Relaxed structures: RuPtAgAl

In RuPtAgAl, every Al atom was replaced by Ti, Ga or Ta. Each began in the structure of RuPtAgAl, and the atoms and the lattice relaxed within its symmetry.

RuPtAgAl (F-43m), relaxed in rVV10 (VASP):
{"group": "F-43m", "cell": {"a": 6.292}, "sites": [["Ag", "4b", 0, 0, 0.5], ["Al", "4a", 0, 0, 0], ["Pt", "4d", 0.25, 0.25, 0.75], ["Ru", "4c", 0.25, 0.25, 0.25]]}

RuPtAgAl (F-43m), relaxed in AM05 (SIESTA):
{"group": "F-43m", "cell": {"a": 6.162}, "sites": [["Ag", "4b", 0, 0, 0.5], ["Al", "4a", 0, 0, 0], ["Pt", "4d", 0.25, 0.25, 0.75], ["Ru", "4c", 0.25, 0.25, 0.25]]}

RuPtAgTi (F-43m), unstable to distortion according to a learned potential, relaxed in r2SCAN (our DFT code):
{"group": "F-43m", "cell": {"a": 6.254}, "sites": [["Ag", "4b", 0, 0, 0.5], ["Pt", "4c", 0.25, 0.25, 0.25], ["Ru", "4d", 0.25, 0.25, 0.75], ["Ti", "4a", 0, 0, 0]]}

RuPtAgTi (F-43m), unstable to distortion according to a learned potential, relaxed in AM05 (SIESTA):
{"group": "F-43m", "cell": {"a": 6.212}, "sites": [["Ag", "4b", 0, 0, 0.5], ["Pt", "4c", 0.25, 0.25, 0.25], ["Ru", "4d", 0.25, 0.25, 0.75], ["Ti", "4a", 0, 0, 0]]}

RuPtAgGa (F-43m), relaxed in rVV10 (VASP):
{"group": "F-43m", "cell": {"a": 6.318}, "sites": [["Ag", "4b", 0, 0, 0.5], ["Ga", "4a", 0, 0, 0], ["Pt", "4d", 0.25, 0.25, 0.75], ["Ru", "4c", 0.25, 0.25, 0.25]]}

RuPtAgGa (F-43m), relaxed in r2SCAN (our DFT code):
{"group": "F-43m", "cell": {"a": 6.201}, "sites": [["Ag", "4b", 0, 0, 0.5], ["Ga", "4a", 0, 0, 0], ["Pt", "4d", 0.25, 0.25, 0.75], ["Ru", "4c", 0.25, 0.25, 0.25]]}

RuPtAgGa (F-43m), relaxed in AM05 (SIESTA):
{"group": "F-43m", "cell": {"a": 6.175}, "sites": [["Ag", "4b", 0, 0, 0.5], ["Ga", "4a", 0, 0, 0], ["Pt", "4c", 0.25, 0.25, 0.25], ["Ru", "4d", 0.25, 0.25, 0.75]]}

RuPtAgTa (F-43m), relaxed in r2SCAN (our DFT code):
{"group": "F-43m", "cell": {"a": 6.313}, "sites": [["Ag", "4b", 0, 0, 0.5], ["Pt", "4c", 0.25, 0.25, 0.25], ["Ru", "4d", 0.25, 0.25, 0.75], ["Ta", "4a", 0, 0, 0]]}

RuPtAgTa (F-43m), relaxed in AM05 (SIESTA):
{"group": "F-43m", "cell": {"a": 6.273}, "sites": [["Ag", "4b", 0, 0, 0.5], ["Pt", "4c", 0.25, 0.25, 0.25], ["Ru", "4d", 0.25, 0.25, 0.75], ["Ta", "4a", 0, 0, 0]]}

RuPtAgGa (F-43m), held on the lattice of RuPtAgAl, relaxed in PBEsol (our DFT code):
{"group": "F-43m", "cell": {"a": 6.158}, "sites": [["Ag", "4b", 0, 0, 0.5], ["Ga", "4a", 0, 0, 0], ["Pt", "4d", 0.25, 0.25, 0.75], ["Ru", "4c", 0.25, 0.25, 0.25]]}

RuPtAgGa (F-43m), held on the lattice of RuPtAgAl, relaxed in r2SCAN (our DFT code):
{"group": "F-43m", "cell": {"a": 6.187}, "sites": [["Ag", "4b", 0, 0, 0.5], ["Ga", "4a", 0, 0, 0], ["Pt", "4d", 0.25, 0.25, 0.75], ["Ru", "4c", 0.25, 0.25, 0.25]]}

RuPtAgGa (F-43m), held on the lattice of RuPtAgAl, relaxed in AM05 (SIESTA):
{"group": "F-43m", "cell": {"a": 6.162}, "sites": [["Ag", "4b", 0, 0, 0.5], ["Ga", "4a", 0, 0, 0], ["Pt", "4c", 0.25, 0.25, 0.25], ["Ru", "4d", 0.25, 0.25, 0.75]]}
